Relaxed structures: IrPTe

Films of IrPTe with (010) faces were cut to different thicknesses. Each has the bulk's composition, and bare surfaces. Indices refer to the conventional cell of the ordered crystal (Pca21). The in-plane lattice was held at the bulk's, and all atoms relaxed.

The (010) surface of IrPTe (Pca21), 6.1 Å film, relaxed in HSE06:
12
Lattice="6.0223 0 0 0 6.0287 0 0 0 17.3613" pbc="T T F"
Te 2.337 3.679 6.435
Te 5.348 5.364 6.435
Ir 3.035 0.1 7.439
Ir 0.023 2.914 7.439
P 0.79 0.742 7.945
P 3.801 2.273 7.945
P 0.79 3.756 9.416
P 3.801 5.287 9.416
Ir 3.035 3.115 9.922
Ir 0.023 5.928 9.922
Te 2.337 0.665 10.927
Te 5.348 2.35 10.927

The (010) surface of IrPTe (Pca21), 6.1 Å film, relaxed in PBEsol:
12
Lattice="6.016 0 0 0 6.0271 0 0 0 17.3613" pbc="T T F"
Te 2.32 3.709 6.429
Te 5.328 5.332 6.429
Ir 3.031 0.103 7.457
Ir 0.023 2.911 7.457
P 0.804 0.756 7.931
P 3.812 2.257 7.931
P 0.804 3.77 9.431
P 3.812 5.271 9.431
Ir 3.031 3.117 9.904
Ir 0.023 5.924 9.904
Te 2.32 0.696 10.932
Te 5.328 2.318 10.932

The (010) surface of IrPTe (Pca21), 6.1 Å film, relaxed in r2SCAN:
12
Lattice="6.0558 0 0 0 6.0649 0 0 0 17.3613" pbc="T T F"
Te 2.342 3.702 6.401
Te 5.37 5.395 6.401
Ir 3.055 0.109 7.447
Ir 0.027 2.924 7.447
P 0.798 0.749 7.934
P 3.826 2.284 7.934
P 0.798 3.781 9.427
P 3.826 5.316 9.427
Ir 3.055 3.141 9.914
Ir 0.027 5.956 9.914
Te 2.342 0.67 10.96
Te 5.37 2.363 10.96

The (010) surface of IrPTe (Pca21), 12.1 Å film, relaxed in HSE06:
24
Lattice="6.0223 0 0 0 6.0287 0 0 0 23.4186" pbc="T T F"
Te 2.321 3.679 6.409
Te 5.332 5.364 6.409
Ir 3.03 0.09 7.429
Ir 0.019 2.924 7.429
P 0.765 0.726 7.948
P 3.776 2.288 7.948
P 0.813 3.755 9.384
P 3.824 5.288 9.384
Ir 3.019 3.141 10.026
Ir 0.008 5.902 10.026
Te 2.373 0.702 10.847
Te 5.384 2.312 10.847
Te 2.373 3.716 12.572
Te 5.384 5.327 12.572
Ir 3.019 0.126 13.392
Ir 0.008 2.888 13.392
P 0.813 0.741 14.035
P 3.824 2.273 14.035
P 0.765 3.741 15.471
P 3.776 5.302 15.471
Ir 3.03 3.105 15.99
Ir 0.019 5.938 15.99
Te 2.321 0.665 17.009
Te 5.332 2.35 17.009

The (010) surface of IrPTe (Pca21), 12.1 Å film, relaxed in PBEsol:
24
Lattice="6.016 0 0 0 6.0271 0 0 0 23.4186" pbc="T T F"
Te 2.294 3.708 6.404
Te 5.302 5.333 6.404
Ir 3.014 0.097 7.441
Ir 0.006 2.916 7.441
P 0.769 0.736 7.941
P 3.777 2.278 7.941
P 0.833 3.766 9.376
P 3.841 5.275 9.376
Ir 3.021 3.15 10.012
Ir 0.013 5.891 10.012
Te 2.377 0.708 10.856
Te 5.385 2.305 10.856
Te 2.377 3.722 12.562
Te 5.385 5.319 12.562
Ir 3.021 0.136 13.407
Ir 0.013 2.878 13.407
P 0.833 0.752 14.043
P 3.841 2.261 14.043
P 0.769 3.749 15.478
P 3.777 5.292 15.478
Ir 3.014 3.111 15.978
Ir 0.006 5.93 15.978
Te 2.294 0.694 17.014
Te 5.302 2.319 17.014

The (010) surface of IrPTe (Pca21), 12.1 Å film, relaxed in r2SCAN:
24
Lattice="6.0558 0 0 0 6.0649 0 0 0 23.4186" pbc="T T F"
Te 2.329 3.7 6.357
Te 5.357 5.398 6.357
Ir 3.051 0.098 7.409
Ir 0.023 2.934 7.409
P 0.774 0.731 7.915
P 3.802 2.301 7.915
P 0.819 3.779 9.363
P 3.846 5.318 9.363
Ir 3.034 3.167 9.998
Ir 0.006 5.93 9.998
Te 2.384 0.71 10.845
Te 5.412 2.323 10.845
Te 2.384 3.742 12.573
Te 5.412 5.355 12.573
Ir 3.034 0.135 13.42
Ir 0.006 2.898 13.42
P 0.819 0.746 14.055
P 3.846 2.286 14.055
P 0.774 3.764 15.503
P 3.802 5.334 15.503
Ir 3.051 3.13 16.01
Ir 0.023 5.967 16.01
Te 2.329 0.667 17.062
Te 5.357 2.365 17.062

The (010) surface of IrPTe (Pca21), 18.2 Å film, relaxed in HSE06:
36
Lattice="6.0223 0 0 0 6.0287 0 0 0 29.4759" pbc="T T F"
Te 2.321 3.679 6.411
Te 5.332 5.364 6.411
Ir 3.029 0.09 7.43
Ir 0.018 2.924 7.43
P 0.765 0.726 7.949
P 3.776 2.288 7.949
P 0.811 3.756 9.384
P 3.822 5.287 9.384
Ir 3.017 3.141 10.03
Ir 0.006 5.902 10.03
Te 2.371 0.7 10.849
Te 5.382 2.314 10.849
Te 2.364 3.714 12.567
Te 5.375 5.329 12.567
Ir 3.017 0.117 13.381
Ir 0.006 2.898 13.381
P 0.787 0.736 14.017
P 3.798 2.279 14.017
P 0.787 3.75 15.459
P 3.798 5.293 15.459
Ir 3.017 3.131 16.095
Ir 0.006 5.912 16.095
Te 2.364 0.7 16.908
Te 5.375 2.315 16.908
Te 2.371 3.715 18.626
Te 5.382 5.328 18.626
Ir 3.017 0.126 19.446
Ir 0.006 2.888 19.446
P 0.811 0.741 20.092
P 3.822 2.273 20.092
P 0.765 3.741 21.527
P 3.776 5.302 21.527
Ir 3.029 3.104 22.046
Ir 0.018 5.939 22.046
Te 2.321 0.665 23.065
Te 5.332 2.349 23.065

The (010) surface of IrPTe (Pca21), 18.2 Å film, relaxed in PBEsol:
36
Lattice="6.016 0 0 0 6.0271 0 0 0 29.4759" pbc="T T F"
Te 2.292 3.708 6.407
Te 5.3 5.333 6.407
Ir 3.012 0.097 7.443
Ir 0.004 2.917 7.443
P 0.767 0.735 7.944
P 3.775 2.279 7.944
P 0.828 3.766 9.376
P 3.836 5.275 9.376
Ir 3.017 3.15 10.016
Ir 0.009 5.891 10.016
Te 2.371 0.708 10.858
Te 5.379 2.306 10.858
Te 2.361 3.721 12.558
Te 5.369 5.32 12.558
Ir 3.015 0.128 13.392
Ir 0.007 2.886 13.392
P 0.8 0.743 14.024
P 3.808 2.27 14.024
P 0.8 3.757 15.452
P 3.808 5.284 15.452
Ir 3.015 3.141 16.084
Ir 0.007 5.899 16.084
Te 2.361 0.707 16.918
Te 5.369 2.306 16.918
Te 2.371 3.721 18.618
Te 5.379 5.319 18.618
Ir 3.017 0.136 19.459
Ir 0.009 2.878 19.459
P 0.828 0.752 20.1
P 3.836 2.261 20.1
P 0.767 3.748 21.532
P 3.775 5.292 21.532
Ir 3.012 3.111 22.033
Ir 0.004 5.93 22.033
Te 2.292 0.694 23.069
Te 5.3 2.319 23.069

The (010) surface of IrPTe (Pca21), 18.2 Å film, relaxed in r2SCAN:
36
Lattice="6.0558 0 0 0 6.0649 0 0 0 29.4759" pbc="T T F"
Te 2.33 3.7 6.337
Te 5.358 5.397 6.337
Ir 3.051 0.097 7.389
Ir 0.023 2.935 7.389
P 0.775 0.731 7.896
P 3.803 2.301 7.896
P 0.818 3.779 9.342
P 3.846 5.318 9.342
Ir 3.033 3.167 9.981
Ir 0.005 5.931 9.981
Te 2.383 0.708 10.825
Te 5.411 2.324 10.825
Te 2.374 3.74 12.548
Te 5.402 5.357 12.548
Ir 3.032 0.124 13.382
Ir 0.004 2.908 13.382
P 0.791 0.74 14.013
P 3.819 2.292 14.013
P 0.791 3.773 15.463
P 3.819 5.325 15.463
Ir 3.032 3.157 16.094
Ir 0.004 5.941 16.094
Te 2.374 0.707 16.928
Te 5.402 2.325 16.928
Te 2.383 3.741 18.651
Te 5.411 5.357 18.651
Ir 3.033 0.134 19.495
Ir 0.005 2.898 19.495
P 0.818 0.747 20.134
P 3.846 2.285 20.134
P 0.775 3.763 21.58
P 3.803 5.334 21.58
Ir 3.051 3.13 22.087
Ir 0.023 5.968 22.087
Te 2.33 0.668 23.139
Te 5.358 2.365 23.139
